Relaxed structures: Ru4GeSi3

One point defect at a time was put into Ru4GeSi3: Ge-on-Si antisite; Ru vacancy (next to 1 Ge, 6 Ru and 6 Si); Ge vacancy. The perfect cell has 32 atoms. Its lattice was held, and the atoms relaxed.

A neutral Ge-on-Si antisite in Ru4GeSi3 (R3), 32-atom cell, relaxed in r2SCAN:
32
Lattice="6.6798 3.8566 -2.7621 -6.6798 3.8566 -2.7621 0 7.7132 2.7621" pbc="T T T"
Ru 0 7.706 -4.452
Ru 1.665 5.718 -3.15
Ru -2.509 7.248 -3.135
Ru 0.837 10.152 -3.14
Si -0.572 6.116 -2.316
Ge 1.655 7.997 -2.313
Si -1.095 9.013 -2.317
Ru -0.004 3.847 -1.666
Ru -3.35 9.646 -1.675
Ru 3.36 9.67 -1.67
Ge -3.329 5.8 -1.332
Ge 3.341 5.772 -1.337
Ge -0.004 11.571 -1.331
Ru 1.672 1.915 -0.361
Ru -2.507 3.379 -0.367
Ru 0.842 6.257 -0.368
Ru -1.672 7.71 -0.377
Ru 4.992 7.702 -0.363
Ru -5.865 9.169 -0.379
Ru -2.486 12.055 -0.358
Ru 4.205 12.054 -0.37
Ru 0.823 9.191 -0.342
Si -0.565 2.274 0.449
Si 4.991 9.94 0.448
Si -4.422 10.905 0.441
Si 1.645 4.151 0.452
Si -1.085 5.133 0.454
Si -3.907 8.076 0.452
Si 2.77 8.077 0.472
Si -1.689 9.937 0.455
Si 2.262 10.93 0.455
Ge 0.001 7.71 1.421

A neutral Ru vacancy (next to 1 Ge, 6 Ru and 6 Si) in Ru4GeSi3 (R3), 32-atom cell, relaxed in r2SCAN:
{"group": "R3", "cell": {"a": 13.36, "c": 8.286}, "sites": [["Ge", "3a", 0, 0, 0.1358], ["Ge", "9b", 0.1668, 0.3359, 0.4948], ["Ru", "9b", 0.0013, 0.1245, 0.3763], ["Ru", "9b", 0.0404, 0.7061, 0.7096], ["Ru", "9b", 0.0429, 0.2076, 0.71], ["Ru", "9b", 0.1647, 0.3335, 0.2033], ["Ru", "9b", 0.1745, 0.464, 0.7164], ["Si", "9b", 0.0509, 0.8633, 0.9476], ["Si", "9b", 0.0561, 0.3552, 0.9462], ["Si", "9b", 0.1347, 0.1082, 0.6148], ["Si", "9b", 0.1412, 0.6959, 0.9468]]}

A neutral Ge vacancy in Ru4GeSi3 (R3), 32-atom cell, relaxed in r2SCAN:
{"group": "R3", "cell": {"a": 13.36, "c": 8.286}, "sites": [["Ge", "9b", 0.0001, 0.5013, 0.1592], ["Ru", "3a", 0, 0, 0.864], ["Ru", "9b", 0.0002, 0.629, 0.3737], ["Ru", "9b", 0.0044, 0.1234, 0.3766], ["Ru", "9b", 0.0433, 0.2101, 0.7122], ["Ru", "9b", 0.1643, 0.334, 0.2018], ["Ru", "9b", 0.1702, 0.4584, 0.7117], ["Si", "9b", 0.0526, 0.8642, 0.9573], ["Si", "9b", 0.0587, 0.358, 0.9471], ["Si", "9b", 0.1353, 0.1086, 0.615], ["Si", "9b", 0.1471, 0.6954, 0.9373]]}
